Pb2ZrNbO6 (P4mm)

This crystal was built from Pb2ZrTiO6 (Pmm2; itself made from PbTiO3 by substitution) by relaxing it anew from a structure of space group P4mm, then replacing Ti by Nb.

Method
We optimised the atoms and lattice with plane-wave PBEsol in Quantum ESPRESSO, keeping the symmetry. For comparison we relaxed it with the machine-learned potential MACE-MPA-0 and rVV10 (VASP).

Computing times, on virtual CPUs of a shared server
Method | k-points | One run
PBEsol (Quantum ESPRESSO) | 5×5×7 | 1.8 min on 4 CPUs
rVV10 (VASP) | 5×5×7 | not given
MACE-MPA-0 | n/a | under 1 s on 1 CPU
One run is the wall time to compute the 10-atom cell from scratch, at fixed geometry with those k-points, plus any analysis of its bands, orbitals and charges, which differs between methods.

A machine-learned potential finds that this structure, once disturbed, distorts and gains at least 6 meV per atom. The density of states is a broadened average over interpolated bands, and can be 20% or more from the value at the Fermi level itself.

Structure
data_Pb2ZrNbO6
_symmetry_space_group_name_H-M 'P4mm'
_symmetry_Int_Tables_number 99
_cell_length_a 5.812
_cell_length_b 5.812
_cell_length_c 4.107
_cell_angle_alpha 90
_cell_angle_beta 90
_cell_angle_gamma 90
loop_
_atom_site_label
_atom_site_fract_x
_atom_site_fract_y
_atom_site_fract_z
O1 0.244 0.244 0.6197
O2 0 0 0.1016
O3 0.5 0.5 0.0907
Nb1 0 0 0.5726
Zr1 0.5 0.5 0.5805
Pb1 0 0.5 0.0075

Properties
Property | Method and value
Formation energy (eV/atom) | PBEsol gives −2.279, MACE-MPA-0 gives −2.331
Volume per atom (Å³) | PBEsol gives 13.87, MACE-MPA-0 gives 14.86, rVV10 gives 14.63
Bulk modulus (GPa) | MACE-MPA-0 gives 107
Density of states at E_F (states/eV per atom) | PBEsol gives 0.43, rVV10 gives 0.49

It has no band gap in PBEsol.

Stability
At 0 K, MACE-MPA-0 finds no imaginary vibration in a supercell of 80 atoms.